Relaxed structures: TiW

Biaxial strain was applied to TiW in the (001) plane. Positive strain is tensile. Indices refer to the conventional cell of the ordered crystal (Cmmm). On the cubic axes of the simpler crystal in which Ti and W aren't told apart, (001) is of the type {110}. The atoms and the rest of the lattice relaxed, so that the only stress is the imposed one.

TiW (Cmmm), -3% biaxial strain in the (001) plane, relaxed in PBEsol:
{"group": "Cmmm", "cell": {"a": 3.044, "b": 4.372, "c": 4.568}, "sites": [["Ti", "2a", 0, 0, 0], ["W", "2c", 0, 0.5, 0.5]]}

TiW (Cmmm), -3% biaxial strain in the (001) plane, other dimensions held, relaxed in PBEsol:
{"group": "Cmmm", "cell": {"a": 3.044, "b": 4.372, "c": 4.423}, "sites": [["Ti", "2a", 0, 0, 0], ["W", "2c", 0, 0.5, 0.5]]}
